Relaxed structures: BaGe3

In BaGe3, one Ba atom in 8 (12-fold site) was replaced by Ca, Sr or La. All runs used one cell of 32 atoms, in which the atoms and the lattice relaxed.

Ca substituting for Ba (12-fold site) in BaGe3 (I4/mmm), 1 in 8, relaxed in r2SCAN:
{"group": "P-4m2", "cell": {"a": 7.925, "c": 12.598}, "sites": [["Ba", "1a", 0, 0, 0], ["Ba", "1c", 0.5, 0.5, 0.5], ["Ba", "1d", 0, 0, 0.5], ["Ba", "2g", 0, 0.5, 0.0638], ["Ba", "2g", 0, 0.5, 0.415], ["Ca", "1b", 0.5, 0.5, 0], ["Ge", "4j", 0, 0.1577, 0.2447], ["Ge", "4k", 0.3442, 0.5, 0.2392], ["Ge", "8l", 0.1689, 0.3303, 0.651], ["Ge", "8l", 0.2064, 0.3009, 0.8485]]}

Ca substituting for Ba (12-fold site) in BaGe3 (I4/mmm), 1 in 8, relaxed in PBEsol:
{"group": "P-4m2", "cell": {"a": 7.673, "c": 12.56}, "sites": [["Ba", "1a", 0, 0, 0], ["Ba", "1c", 0.5, 0.5, 0.5], ["Ba", "1d", 0, 0, 0.5], ["Ba", "2g", 0, 0.5, 0.0743], ["Ba", "2g", 0, 0.5, 0.4232], ["Ca", "1b", 0.5, 0.5, 0], ["Ge", "4j", 0, 0.1618, 0.2478], ["Ge", "4k", 0.3393, 0.5, 0.2449], ["Ge", "8l", 0.179, 0.319, 0.6515], ["Ge", "8l", 0.1875, 0.3213, 0.8568]]}

Sr substituting for Ba (12-fold site) in BaGe3 (I4/mmm), 1 in 8, relaxed in r2SCAN:
{"group": "P-4m2", "cell": {"a": 7.776, "c": 12.845}, "sites": [["Ba", "1a", 0, 0, 0], ["Ba", "1c", 0.5, 0.5, 0.5], ["Ba", "1d", 0, 0, 0.5], ["Ba", "2g", 0, 0.5, 0.0726], ["Ba", "2g", 0, 0.5, 0.4238], ["Ge", "4j", 0, 0.1583, 0.2484], ["Ge", "4k", 0.3422, 0.5, 0.2465], ["Ge", "8l", 0.1798, 0.3183, 0.6526], ["Ge", "8l", 0.1882, 0.3184, 0.851], ["Sr", "1b", 0.5, 0.5, 0]]}

Sr substituting for Ba (12-fold site) in BaGe3 (I4/mmm), 1 in 8, relaxed in PBEsol:
{"group": "P-4m2", "cell": {"a": 7.67, "c": 12.648}, "sites": [["Ba", "1a", 0, 0, 0], ["Ba", "1c", 0.5, 0.5, 0.5], ["Ba", "1d", 0, 0, 0.5], ["Ba", "2g", 0, 0.5, 0.0747], ["Ba", "2g", 0, 0.5, 0.4237], ["Ge", "4j", 0, 0.1617, 0.2487], ["Ge", "4k", 0.3388, 0.5, 0.2477], ["Ge", "8l", 0.1801, 0.3192, 0.6502], ["Ge", "8l", 0.1841, 0.3197, 0.8539], ["Sr", "1b", 0.5, 0.5, 0]]}

La substituting for Ba (12-fold site) in BaGe3 (I4/mmm), 1 in 8, relaxed in r2SCAN:
{"group": "P-4m2", "cell": {"a": 7.799, "c": 12.724}, "sites": [["Ba", "1a", 0, 0, 0], ["Ba", "1c", 0.5, 0.5, 0.5], ["Ba", "1d", 0, 0, 0.5], ["Ba", "2g", 0, 0.5, 0.0733], ["Ba", "2g", 0, 0.5, 0.4235], ["Ge", "4j", 0, 0.1591, 0.2479], ["Ge", "4k", 0.3422, 0.5, 0.2446], ["Ge", "8l", 0.1793, 0.3187, 0.6542], ["Ge", "8l", 0.1923, 0.32, 0.8537], ["La", "1b", 0.5, 0.5, 0]]}

La substituting for Ba (12-fold site) in BaGe3 (I4/mmm), 1 in 8, relaxed in PBEsol:
{"group": "P-4m2", "cell": {"a": 7.674, "c": 12.56}, "sites": [["Ba", "1a", 0, 0, 0], ["Ba", "1c", 0.5, 0.5, 0.5], ["Ba", "1d", 0, 0, 0.5], ["Ba", "2g", 0, 0.5, 0.075], ["Ba", "2g", 0, 0.5, 0.4233], ["Ge", "4j", 0, 0.162, 0.248], ["Ge", "4k", 0.3388, 0.5, 0.2452], ["Ge", "8l", 0.179, 0.3198, 0.6514], ["Ge", "8l", 0.1858, 0.3209, 0.8566], ["La", "1b", 0.5, 0.5, 0]]}
